Relaxed structures: KNaCdSnS4

Films of KNaCdSnS4 with (100) faces were cut to different thicknesses. Each has the bulk's composition, and bare surfaces. The in-plane lattice was held at the bulk's, and all atoms relaxed.

KNaCdSnS4 (I-4), relaxed in r2SCAN+rVV10 (doubtful: it relaxed to a cell whose proportions differ from the given one's by over 8%):
{"group": "I-4", "cell": {"a": 7.008, "c": 8.461}, "sites": [["Cd", "2c", 0, 0.5, 0.25], ["K", "2a", 0, 0, 0], ["Na", "2d", 0, 0.5, 0.75], ["S", "8g", 0.193, 0.7843, 0.3496], ["Sn", "2b", 0, 0, 0.5]]}

The (100) surface of KNaCdSnS4 (I-4), 7.0 Å film, relaxed in HSE06:
16
Lattice="6.9522 0 0 0 9.0788 0 0 0 19.5308" pbc="T T F"
S 2.279 1.593 6.729
S 4.576 7.298 6.65
K 3.793 4.349 7.495
Sn 3.618 9.032 7.852
Na 6.585 7.33 8.474
Cd 0.67 1.75 8.607
S 5.288 1.131 9.243
S 2.016 8.372 9.602
S 1.46 3.833 9.928
S 5.14 5.671 10.288
Cd 2.806 6.289 10.923
Na 3.844 2.791 11.057
Sn 6.81 4.492 11.679
K 6.636 8.888 12.036
S 1.197 6.132 12.802
S 5.853 2.759 12.881

The (100) surface of KNaCdSnS4 (I-4), 7.0 Å film, relaxed in PBEsol:
16
Lattice="6.9687 0 0 0 8.6502 0 0 0 19.5308" pbc="T T F"
S 2.267 1.502 6.656
S 4.694 6.882 6.684
K 3.941 4.027 7.66
Sn 3.701 8.627 7.846
Na 6.81 6.823 8.382
Cd 0.717 1.656 8.563
S 5.299 1.322 9.16
S 2.065 8.087 9.644
S 1.42 3.762 9.887
S 5.154 5.647 10.37
Cd 2.767 5.981 10.967
Na 3.644 2.498 11.149
Sn 6.752 4.302 11.685
K 6.512 8.352 11.871
S 5.759 2.557 12.847
S 1.218 5.827 12.875

The (100) surface of KNaCdSnS4 (I-4), 7.0 Å film, relaxed in r2SCAN:
16
Lattice="7.0083 0 0 0 8.7219 0 0 0 19.5308" pbc="T T F"
S 2.246 1.506 6.635
S 4.666 6.958 6.667
K 3.936 4.059 7.618
Sn 3.672 8.7 7.824
Na 6.782 6.916 8.377
Cd 0.691 1.68 8.56
S 5.292 1.304 9.14
S 2.045 8.125 9.619
S 1.459 3.764 9.912
S 5.221 5.665 10.391
Cd 2.814 6.041 10.97
Na 3.73 2.555 11.154
Sn 6.841 4.339 11.707
K 6.576 8.42 11.912
S 5.846 2.597 12.864
S 1.258 5.867 12.895

The (100) surface of KNaCdSnS4 (I-4), 7.0 Å film, relaxed in r2SCAN+rVV10:
16
Lattice="7.0077 0 0 0 8.4606 0 0 0 19.5308" pbc="T T F"
S 2.279 1.436 6.594
S 4.826 6.757 6.689
K 3.906 3.976 7.66
Sn 3.753 8.457 7.837
Na 6.951 6.499 8.401
Cd 0.701 1.608 8.487
S 5.311 1.394 9.118
S 2.109 7.946 9.656
S 1.395 3.716 9.875
S 5.201 5.624 10.413
Cd 2.803 5.838 11.044
Na 3.56 2.269 11.13
Sn 6.758 4.227 11.694
K 6.606 8.206 11.871
S 5.685 2.527 12.841
S 1.225 5.666 12.937

The (100) surface of KNaCdSnS4 (I-4), 10.5 Å film, relaxed in HSE06:
24
Lattice="6.9522 0 0 0 9.0788 0 0 0 23.0153" pbc="T T F"
S 4.762 7.275 6.631
S 2.397 1.496 6.669
Sn 3.833 9.031 7.822
K 3.931 4.288 7.892
Na 0.05 7.303 8.138
Cd 0.789 1.701 8.51
S 5.378 1.316 9.153
S 2.308 8.34 9.624
S 1.59 3.474 10.134
S 5.501 6.022 10.181
Na 3.476 1.774 11.508
Sn 0 4.633 11.508
Cd 3.476 6.884 11.508
K 0 8.78 11.508
S 1.451 6.022 12.835
S 5.363 3.474 12.881
S 4.644 8.34 13.392
S 1.574 1.316 13.862
Cd 6.163 1.701 14.505
Na 6.902 7.303 14.877
K 3.021 4.288 15.123
Sn 3.119 9.031 15.194
S 4.556 1.496 16.346
S 2.19 7.275 16.384

The (100) surface of KNaCdSnS4 (I-4), 10.5 Å film, relaxed in PBEsol:
24
Lattice="6.9687 0 0 0 8.6502 0 0 0 23.0153" pbc="T T F"
S 2.353 1.419 6.641
S 4.792 6.854 6.597
Sn 3.85 8.587 7.817
K 3.924 4.07 7.925
Na 0.077 6.976 8.075
Cd 0.812 1.607 8.525
S 5.403 1.319 9.135
S 2.306 7.933 9.632
S 5.509 5.807 10.148
S 1.639 3.313 10.162
Na 3.484 1.596 11.508
Sn 0 4.447 11.508
Cd 3.484 6.509 11.508
K 0 8.457 11.508
S 5.33 3.313 12.853
S 1.46 5.807 12.867
S 4.663 7.933 13.383
S 1.566 1.319 13.88
Cd 6.156 1.607 14.49
Na 6.892 6.976 14.941
K 3.045 4.07 15.091
Sn 3.118 8.587 15.199
S 4.616 1.419 16.374
S 2.177 6.854 16.418

The (100) surface of KNaCdSnS4 (I-4), 10.5 Å film, relaxed in r2SCAN:
24
Lattice="7.0083 0 0 0 8.7219 0 0 0 23.0153" pbc="T T F"
S 2.359 1.43 6.615
S 4.815 6.957 6.566
Sn 3.848 8.667 7.795
K 3.928 4.127 7.882
Na 0.059 7.007 8.072
Cd 0.778 1.633 8.478
S 5.401 1.328 9.115
S 2.315 7.972 9.605
S 1.627 3.322 10.16
S 5.558 5.834 10.151
Na 3.504 1.626 11.508
Sn 0 4.469 11.508
Cd 3.504 6.546 11.508
K 0 8.551 11.508
S 5.381 3.322 12.856
S 1.45 5.834 12.865
S 4.694 7.972 13.41
S 1.608 1.328 13.9
Cd 6.23 1.633 14.537
Na 6.95 7.007 14.944
K 3.081 4.127 15.133
Sn 3.16 8.667 15.22
S 4.649 1.43 16.401
S 2.193 6.957 16.45

The (100) surface of KNaCdSnS4 (I-4), 10.5 Å film, relaxed in r2SCAN+rVV10:
24
Lattice="7.0077 0 0 0 8.4606 0 0 0 23.0153" pbc="T T F"
S 4.842 6.749 6.536
S 2.316 1.385 6.605
Sn 3.838 8.408 7.801
K 3.877 4.035 7.896
Na 0.09 6.752 8.02
Cd 0.745 1.59 8.47
S 5.369 1.345 9.126
S 2.302 7.679 9.593
S 5.57 5.692 10.129
S 1.647 3.212 10.183
Na 3.504 1.525 11.508
Sn 0 4.349 11.508
Cd 3.504 6.284 11.508
K 0 8.364 11.508
S 5.361 3.212 12.832
S 1.438 5.692 12.886
S 4.706 7.679 13.422
S 1.639 1.345 13.89
Cd 6.262 1.59 14.545
Na 6.918 6.752 14.995
K 3.131 4.035 15.119
Sn 3.169 8.408 15.214
S 4.692 1.385 16.41
S 2.166 6.749 16.48

The (100) surface of KNaCdSnS4 (I-4), 13.9 Å film, relaxed in HSE06:
32
Lattice="6.9522 0 0 0 9.0788 0 0 0 26.4998" pbc="T T F"
S 2.391 1.478 6.713
S 4.731 7.247 6.719
K 3.925 4.274 7.719
Sn 3.783 9.001 7.888
Na 6.859 7.345 8.419
Cd 0.789 1.716 8.572
S 5.404 1.203 9.226
S 2.249 8.436 9.741
S 1.606 3.665 9.964
S 5.347 5.806 10.212
Na 3.549 2.044 11.256
Sn 0.007 4.583 11.505
Cd 3.38 6.858 11.464
K 6.895 8.983 11.924
S 1.358 6.043 12.839
S 5.768 3.028 12.873
S 4.66 7.567 13.627
S 2.118 1.504 13.661
K 3.534 4.443 14.576
Sn 3.469 0.044 14.995
Cd 0.096 2.318 15.035
Na 6.88 6.583 15.244
S 5.081 1.266 16.288
S 1.87 8.204 16.536
S 1.227 3.897 16.759
S 5.024 5.743 17.274
Cd 2.687 6.255 17.928
Na 3.569 2.806 18.081
Sn 6.645 4.462 18.612
K 6.503 8.813 18.781
S 5.697 2.708 19.781
S 1.085 6.017 19.787

The (100) surface of KNaCdSnS4 (I-4), 13.9 Å film, relaxed in PBEsol:
32
Lattice="6.9687 0 0 0 8.6502 0 0 0 26.4998" pbc="T T F"
S 2.425 1.37 6.698
S 4.91 6.847 6.731
K 4.062 4.005 7.772
Sn 3.914 8.572 7.914
Na 0.137 6.832 8.352
Cd 0.883 1.622 8.591
S 5.476 1.315 9.206
S 2.324 8.074 9.771
S 1.639 3.64 9.898
S 5.389 5.658 10.235
Na 3.524 1.966 11.208
Sn 0.011 4.384 11.52
Cd 3.381 6.507 11.52
K 6.86 8.493 11.84
S 5.759 2.804 12.837
S 1.398 5.763 12.921
S 2.086 1.438 13.579
S 4.694 7.129 13.663
K 3.593 4.168 14.659
Sn 3.473 0.059 14.98
Cd 0.103 2.182 14.98
Na 6.929 6.291 15.292
S 5.064 1.332 16.265
S 1.845 7.965 16.602
S 1.16 3.749 16.729
S 4.977 5.64 17.294
Cd 2.601 5.948 17.909
Na 3.348 2.507 18.147
Sn 6.539 4.246 18.586
K 6.391 8.33 18.728
S 5.543 2.522 19.769
S 1.059 5.695 19.801

The (100) surface of KNaCdSnS4 (I-4), 13.9 Å film, relaxed in r2SCAN:
32
Lattice="7.0083 0 0 0 8.7219 0 0 0 26.4998" pbc="T T F"
S 2.435 1.387 6.656
S 4.92 6.94 6.684
K 4.072 4.062 7.734
Sn 3.913 8.653 7.871
Na 0.11 6.895 8.314
Cd 0.867 1.639 8.546
S 5.484 1.316 9.167
S 2.333 8.117 9.727
S 1.656 3.636 9.909
S 5.453 5.704 10.231
Na 3.561 1.961 11.207
Sn 0.026 4.418 11.51
Cd 3.405 6.55 11.508
K 6.905 8.565 11.82
S 5.794 2.856 12.827
S 1.398 5.799 12.918
S 2.106 1.438 13.582
S 4.719 7.217 13.673
K 3.607 4.204 14.68
Sn 3.478 0.057 14.99
Cd 0.099 2.189 14.992
Na 6.952 6.322 15.293
S 5.059 1.343 16.269
S 1.849 7.997 16.591
S 1.171 3.756 16.772
S 5.029 5.676 17.333
Cd 2.638 6 17.954
Na 3.394 2.534 18.186
Sn 6.599 4.292 18.629
K 6.441 8.423 18.766
S 5.593 2.579 19.816
S 1.069 5.748 19.843

The (100) surface of KNaCdSnS4 (I-4), 13.9 Å film, relaxed in r2SCAN+rVV10:
32
Lattice="7.0077 0 0 0 8.4606 0 0 0 26.4998" pbc="T T F"
S 2.48 1.339 6.649
S 5.082 6.745 6.696
K 4.097 3.963 7.727
Sn 3.999 8.405 7.888
Na 0.274 6.459 8.329
Cd 0.905 1.569 8.534
S 5.516 1.376 9.178
S 2.373 7.876 9.721
S 1.659 3.623 9.874
S 5.457 5.579 10.247
Na 3.557 1.939 11.177
Sn 0.02 4.289 11.523
Cd 3.39 6.326 11.536
K 6.892 8.297 11.771
S 5.771 2.733 12.819
S 1.395 5.628 12.968
S 2.109 1.397 13.532
S 4.74 6.964 13.681
K 3.62 4.066 14.729
Sn 3.484 0.059 14.977
Cd 0.114 2.096 14.963
Na 6.955 6.169 15.323
S 5.055 1.349 16.253
S 1.845 7.853 16.626
S 1.131 3.646 16.779
S 4.996 5.607 17.322
Cd 2.599 5.799 17.966
Na 3.23 2.228 18.171
Sn 6.512 4.175 18.611
K 6.415 8.193 18.772
S 5.43 2.514 19.804
S 1.024 5.569 19.851

The (100) surface of KNaCdSnS4 (I-4), 17.4 Å film, relaxed in HSE06:
40
Lattice="6.9522 0 0 0 9.0788 0 0 0 29.9844" pbc="T T F"
S 2.378 1.451 6.678
S 4.762 7.253 6.702
K 3.939 4.252 7.768
Sn 3.798 9.004 7.868
Na 6.949 7.268 8.305
Cd 0.772 1.7 8.519
S 5.367 1.294 9.178
S 2.266 8.368 9.688
S 1.611 3.569 10.008
S 5.443 5.844 10.189
Na 3.552 2.04 11.366
Cd 3.445 6.842 11.439
Sn 0.043 4.589 11.519
K 6.923 9.031 11.738
S 1.481 5.978 12.838
S 5.694 3.166 12.94
S 4.76 7.743 13.494
S 2.002 1.367 13.685
Sn 3.476 0.009 14.992
Cd 0 2.297 14.992
K 3.476 4.5 14.992
Na 0 6.866 14.992
S 4.95 1.367 16.299
S 2.193 7.743 16.49
S 1.259 3.166 17.044
S 5.471 5.978 17.146
K 0.029 9.031 18.246
Sn 6.909 4.589 18.465
Cd 3.508 6.842 18.545
Na 3.401 2.04 18.618
S 1.509 5.844 19.796
S 5.341 3.569 19.976
S 4.686 8.368 20.296
S 1.585 1.294 20.806
Cd 6.18 1.7 21.465
Na 0.003 7.268 21.679
Sn 3.154 9.004 22.116
K 3.013 4.252 22.216
S 4.574 1.451 23.306
S 2.19 7.253 23.282

The (100) surface of KNaCdSnS4 (I-4), 17.4 Å film, relaxed in PBEsol:
40
Lattice="6.9687 0 0 0 8.6502 0 0 0 29.9844" pbc="T T F"
S 2.352 1.377 6.654
S 4.826 6.842 6.677
K 3.966 4.011 7.796
Sn 3.843 8.573 7.862
Na 0.064 6.889 8.255
Cd 0.818 1.613 8.549
S 5.408 1.315 9.162
S 2.278 8.008 9.7
S 1.641 3.484 10
S 5.431 5.635 10.175
Na 3.523 1.861 11.333
Cd 3.414 6.479 11.442
Sn 0.009 4.386 11.534
K 6.907 8.596 11.711
S 5.674 2.938 12.936
S 1.464 5.751 12.874
S 4.764 7.317 13.472
S 1.986 1.333 13.669
Sn 3.484 0.002 14.992
Cd 0 2.197 14.992
K 3.484 4.303 14.992
Na 0 6.661 14.992
S 4.983 1.333 16.315
S 2.205 7.317 16.512
S 1.294 2.938 17.048
S 5.505 5.751 17.111
K 0.061 8.596 18.274
Sn 6.96 4.386 18.45
Cd 3.554 6.479 18.542
Na 3.446 1.861 18.651
S 1.538 5.635 19.809
S 5.328 3.484 19.984
S 4.691 8.008 20.284
S 1.56 1.315 20.822
Cd 6.151 1.613 21.436
Na 6.905 6.889 21.73
Sn 3.126 8.573 22.122
K 3.002 4.011 22.189
S 4.617 1.377 23.331
S 2.143 6.842 23.308

The (100) surface of KNaCdSnS4 (I-4), 17.4 Å film, relaxed in r2SCAN:
40
Lattice="7.0083 0 0 0 8.7219 0 0 0 29.9844" pbc="T T F"
S 2.381 1.393 6.607
S 4.859 6.938 6.621
K 3.993 4.07 7.748
Sn 3.861 8.652 7.815
Na 0.058 6.938 8.214
Cd 0.813 1.632 8.491
S 5.431 1.315 9.121
S 2.303 8.044 9.648
S 1.661 3.484 9.995
S 5.504 5.68 10.164
Na 3.568 1.866 11.32
Cd 3.45 6.521 11.43
Sn 0.033 4.416 11.513
K 6.968 8.664 11.682
S 5.72 2.978 12.907
S 1.47 5.784 12.864
S 4.796 7.409 13.477
S 2.015 1.346 13.665
Sn 3.504 0.012 14.992
Cd 0 2.216 14.992
K 3.504 4.326 14.992
Na 0 6.703 14.992
S 4.994 1.346 16.32
S 2.212 7.409 16.507
S 1.289 2.978 17.078
S 5.538 5.784 17.12
K 0.04 8.664 18.302
Sn 6.975 4.416 18.471
Cd 3.558 6.521 18.555
Na 3.441 1.866 18.665
S 1.505 5.68 19.82
S 5.348 3.484 19.989
S 4.706 8.044 20.337
S 1.578 1.315 20.863
Cd 6.196 1.632 21.493
Na 6.95 6.938 21.771
K 3.016 4.07 22.236
Sn 3.147 8.652 22.169
S 4.628 1.393 23.377
S 2.15 6.938 23.364

The (100) surface of KNaCdSnS4 (I-4), 17.4 Å film, relaxed in r2SCAN+rVV10:
40
Lattice="7.0077 0 0 0 8.4606 0 0 0 29.9844" pbc="T T F"
S 2.394 1.356 6.603
S 4.945 6.732 6.6
K 3.998 3.969 7.767
Sn 3.909 8.4 7.821
Na 0.147 6.64 8.18
Cd 0.84 1.579 8.498
S 5.451 1.336 9.135
S 2.328 7.784 9.638
S 1.699 3.418 10.014
S 5.528 5.555 10.166
Na 3.573 1.755 11.317
Cd 3.443 6.269 11.44
Sn 0.034 4.286 11.527
K 6.973 8.397 11.66
S 5.698 2.862 12.902
S 1.465 5.63 12.902
S 4.802 7.171 13.47
S 2.013 1.333 13.653
Sn 3.504 0.015 14.992
Cd 0 2.166 14.992
K 3.504 4.203 14.992
Na 0 6.577 14.992
S 4.994 1.333 16.332
S 2.205 7.171 16.514
S 1.31 2.862 17.082
S 5.543 5.63 17.082
K 0.035 8.397 18.325
Sn 6.974 4.286 18.457
Cd 3.564 6.269 18.545
Na 3.435 1.755 18.667
S 1.48 5.555 19.819
S 5.309 3.418 19.971
S 4.68 7.784 20.347
S 1.556 1.336 20.85
Cd 6.168 1.579 21.486
Na 6.861 6.64 21.804
K 3.009 3.969 22.218
Sn 3.098 8.4 22.163
S 4.614 1.356 23.381
S 2.062 6.732 23.385
